Orthorhombic LaLuAg2O2 from first principles

This crystal was modelled from LaAgO (P4/nmm) by replacing 50% of the La by Lu in an ordered pattern.

Our DFT code relaxed the cell in r2SCAN, with our DFT code's soft PAW datasets, plane waves to 500 eV, Gaussian smearing of 0.1 eV. A copy was also relaxed with the hybrid HSE06 (our DFT code) and PBEsol (our DFT code).

Computing times, on virtual CPUs of a shared AMD EPYC server
Method | k-points | One run
r2SCAN (our DFT code) | 6×6×6 | 2.1 min on 1 CPU
PBEsol (our DFT code) | 6×6×6 | 79 s on 1 CPU
r2SCAN (our DFT code, second run) | 6×6×6 | 85 s on 1 CPU
MS1 (VASP) | 6×6×6 | not given
HSE06 (our DFT code) | 6×6×6 | 45 s on 12 CPUs
One run is the wall time to compute the 12-atom cell from scratch, at fixed geometry with those k-points, plus any analysis of its bands, orbitals and charges, which differs between methods.

A machine-learned potential finds that this structure, once disturbed, distorts and gains at least 26 meV per atom. HSE06 tends to make a metal's bands too wide and its moments too large, so a GGA is often nearer to measurement. The density of states is a broadened average over interpolated bands, and can be 20% or more from the value at the Fermi level itself.

The crystal is orthorhombic (Imma). Its primitive cell in extended XYZ format, in Å:
12
Lattice="-3.9474 3.9474 0 -3.8859 -3.8859 0 3.9167 -0.0308 7.6084" pbc="T T T"
O -0.028 0.028 0
O -3.888 0.003 0
O -1.971 -1.915 0
O -1.945 1.945 0
Ag -5.875 0.046 3.637
Ag -1.958 0.015 3.165
Ag -0.015 1.958 3.972
Ag 0.015 -1.958 4.443
Lu 1.958 -0.015 6.61
Lu -3.901 -1.928 0.998
La -1.958 0.015 6.315
La -3.932 1.989 1.294

Property | Method and value
Formation energy (eV/atom) | r2SCAN gives −2.131, HSE06 gives −2.051, PBEsol gives −1.991
Volume per atom (Å³) | r2SCAN gives 19.45, HSE06 gives 19.87, PBEsol gives 18.80
Density of states within 0.4 eV of E_F (states/eV per atom) | r2SCAN gives 0.23, HSE06 gives 0.19, PBEsol gives 0.25

It has no band gap in r2SCAN. It has none in HSE06 either.

At 0 K, r2SCAN finds it unstable, with imaginary vibration at the zone centre (down to 39i cm⁻¹).